Relaxed structures: LuScO2Br2

In LuScO2Br2, one Br atom in 8 (8-fold site) was replaced by Se or Te. All runs used one cell of 24 atoms, in which the atoms and the lattice relaxed.

Se substituting for Br (8-fold site) in LuScO2Br2 (P4mm), 1 in 8, spin-polarized, relaxed in PBE+D3(BJ) (VASP):
{"group": "I4mm", "cell": {"a": 7.358, "c": 16.305}, "sites": [["Br", "2a", 0, 0, 0.9163], ["Br", "4b", 0, 0.5, 0.4157], ["Br", "8c", 0.2482, 0.2482, 0.5832], ["Lu", "2a", 0, 0, 0.1827], ["Lu", "2a", 0, 0, 0.6849], ["Lu", "4b", 0, 0.5, 0.184], ["O", "8d", 0, 0.2492, 0.2519], ["O", "8d", 0, 0.2506, 0.753], ["Sc", "8c", 0.25, 0.25, 0.315], ["Se", "2a", 0, 0, 0.4044]]}

Te substituting for Br (8-fold site) in LuScO2Br2 (P4mm), 1 in 8, spin-polarized, relaxed in PBE+D3(BJ) (VASP):
{"group": "I4mm", "cell": {"a": 7.333, "c": 16.956}, "sites": [["Br", "2a", 0, 0, 0.9095], ["Br", "4b", 0, 0.5, 0.4126], ["Br", "8c", 0.2475, 0.2475, 0.088], ["Lu", "2a", 0, 0, 0.1851], ["Lu", "2a", 0, 0, 0.6841], ["Lu", "4b", 0, 0.5, 0.1843], ["O", "8d", 0, 0.2502, 0.7507], ["O", "8d", 0, 0.2506, 0.2514], ["Sc", "8c", 0.2499, 0.2499, 0.3102], ["Te", "2a", 0, 0, 0.4265]]}
